ZrPtGe (P-43m)

This crystal was built from HfPtGe (F-43m; itself made from TiPtSi by substitution) by replacing Hf by Zr, then rearranging the Ge and Zr atoms into a pattern of space group P-43m.

We optimised the atoms and lattice with plane-wave PBEsol in VASP, keeping the symmetry. For comparison we relaxed it with the machine-learned potential PET-MAD-S 1.6.

Computing times, on virtual CPUs of a shared server
Method | k-points | One run
PBEsol (VASP) | 6×6×6 | 3.5 min on 2 CPUs
PET-MAD-S 1.6 | n/a | under 1 s on 1 CPU
One run is the wall time to compute the 12-atom cell from scratch, at fixed geometry with those k-points, plus any analysis of its bands, orbitals and charges, which differs between methods.

The density of states is a broadened average over interpolated bands, and can be 20% or more from the value at the Fermi level itself.

data_ZrPtGe
_symmetry_space_group_name_H-M 'P-43m'
_symmetry_Int_Tables_number 215
_cell_length_a 6.231
_cell_length_b 6.231
_cell_length_c 6.231
_cell_angle_alpha 90
_cell_angle_beta 90
_cell_angle_gamma 90
loop_
_atom_site_label
_atom_site_fract_x
_atom_site_fract_y
_atom_site_fract_z
Ge1 0 0 0.5
Zr1 0.5 0.5 0.5
Zr2 0 0.5 0.5
Ge2 0 0 0
Pt1 0.2535 0.2535 0.7465

Property | Method and value
Formation energy (eV/atom) | PBEsol gives −0.595, PET-MAD-S 1.6 gives −0.698
Volume per atom (Å³) | PBEsol gives 20.16, PET-MAD-S 1.6 gives 20.63
Bulk modulus (GPa) | PET-MAD-S 1.6 gives 105
Density of states within 0.4 eV of E_F (states/eV per atom) | PBEsol gives 0.68

It has no band gap in PBEsol.

A sample of this composition has been made, with a cell that fits Pnma (Ackerbauer, 2009).

At 0 K, PET-MAD-S 1.6 finds no imaginary vibration at the zone centre. In PBEsol another ordering, of space group F-43m, lies 440 meV/atom lower.